Relaxed structures: B2CS

Films of B2CS with (11-20) faces were cut to different thicknesses. Each has the bulk's composition, and bare surfaces. Indices refer to the conventional cell of the ordered crystal (R3m). The in-plane lattice was held at the bulk's, and all atoms relaxed.

The (11-20) surface of B2CS (R3m), 4.3 Å film, relaxed in PBEsol (VASP):
12
Lattice="5.2108 0.0005 0 -1.6041 4.7428 0 0 0 15.8908" pbc="T T F"
S -0.721 4.191 6.289
C 2.789 1.644 6.646
B 4.059 2.413 6.692
B 2.647 0.147 6.929
S 0.115 1.784 7.945
B 2.068 2.408 7.945
C 1.949 4.049 7.945
B 3.469 4.616 7.945
B 2.647 0.147 8.962
C 2.789 1.644 9.244
B 4.059 2.413 9.199
S -0.721 4.191 9.602

The (11-20) surface of B2CS (R3m), 5.8 Å film, relaxed in PBEsol (VASP):
16
Lattice="5.2108 0.0005 0 -1.6041 4.7428 0 0 0 17.3362" pbc="T T F"
S -0.738 4.181 6.272
C 2.758 1.672 6.732
B 4.035 2.389 6.662
B 2.692 0.176 6.993
S 0.09 1.77 7.896
B 2.03 2.452 7.932
C 1.931 4.078 7.93
B 3.433 4.627 7.851
B 2.832 0.08 9.404
C 2.733 1.707 9.407
S -0.712 4.141 9.44
B 4.235 2.256 9.485
B 1.89 2.548 10.343
C 1.956 4.044 10.605
B 4.837 0.018 10.674
S 0.064 1.809 11.064

The (11-20) surface of B2CS (R3m), 7.2 Å film, relaxed in PBEsol (VASP):
20
Lattice="5.2108 0.0005 0 -1.6041 4.7428 0 0 0 18.7816" pbc="T T F"
S -0.751 4.179 6.252
B 4 2.395 6.63
C 2.735 1.674 6.715
B 2.7 0.194 7.009
B 3.436 4.64 7.85
S 0.08 1.778 7.865
B 2.047 2.439 7.996
C 1.93 4.088 7.979
B 2.898 0.093 9.391
C 2.666 1.754 9.391
B 4.181 2.242 9.391
S -0.723 4.128 9.391
B 2.047 2.439 10.785
C 1.93 4.088 10.802
S 0.08 1.778 10.917
B 3.436 4.64 10.932
B 2.7 0.194 11.772
C 2.735 1.674 12.066
B 4 2.395 12.151
S -0.751 4.179 12.53

The (11-20) surface of B2CS (R3m), 8.7 Å film, relaxed in PBEsol (VASP):
24
Lattice="5.2108 0.0005 0 -1.6041 4.7428 0 0 0 20.227" pbc="T T F"
S -0.761 4.181 6.241
B 3.997 2.4 6.635
C 2.734 1.677 6.752
B 2.692 0.193 7.024
B 3.416 4.641 7.83
S 0.079 1.779 7.853
B 2.04 2.446 8.022
C 1.918 4.089 7.987
B 2.899 0.089 9.428
C 2.68 1.756 9.424
B 4.185 2.258 9.385
S -0.731 4.136 9.361
B 2.097 2.461 10.799
C 1.878 4.127 10.803
B 3.383 4.63 10.842
S 0.071 1.764 10.866
B 2.842 0.075 12.205
C 2.72 1.718 12.24
B 4.218 2.27 12.397
S -0.723 4.15 12.374
B 1.89 2.565 13.203
C 1.932 4.049 13.475
B 4.799 0.029 13.592
S 0.041 1.81 13.986
